Relaxed structures: Mg3SSe2

In Mg3SSe2, every Mg atom was replaced by Zn or Cd. Each began in the structure of Mg3SSe2, and the atoms and the lattice relaxed within its symmetry.

Mg3SSe2 (Immm), relaxed in BEEF-vdW (VASP):
{"group": "Immm", "cell": {"a": 3.835, "b": 5.437, "c": 11.531}, "sites": [["Mg", "2a", 0, 0, 0], ["Mg", "4i", 0, 0, 0.3427], ["S", "2d", 0, 0.5, 0], ["Se", "4j", 0, 0.5, 0.3327]]}

Zn3SSe2 (Immm), unstable to distortion according to a learned potential, relaxed in BEEF-vdW (VASP):
{"group": "Immm", "cell": {"a": 3.736, "b": 5.359, "c": 11.353}, "sites": [["S", "2d", 0, 0.5, 0], ["Se", "4j", 0, 0.5, 0.3336], ["Zn", "2a", 0, 0, 0], ["Zn", "4i", 0, 0, 0.3456]]}

Cd3SSe2 (Immm), relaxed in r2SCAN (our DFT code):
{"group": "Immm", "cell": {"a": 3.963, "b": 5.614, "c": 11.904}, "sites": [["Cd", "2a", 0, 0, 0], ["Cd", "4i", 0, 0, 0.3413], ["S", "2d", 0, 0.5, 0], ["Se", "4j", 0, 0.5, 0.3327]]}

Cd3SSe2 (Immm), relaxed in BEEF-vdW (VASP):
{"group": "Immm", "cell": {"a": 4.027, "b": 5.72, "c": 12.134}, "sites": [["Cd", "2a", 0, 0, 0], ["Cd", "4i", 0, 0, 0.3421], ["S", "2d", 0, 0.5, 0], ["Se", "4j", 0, 0.5, 0.3327]]}
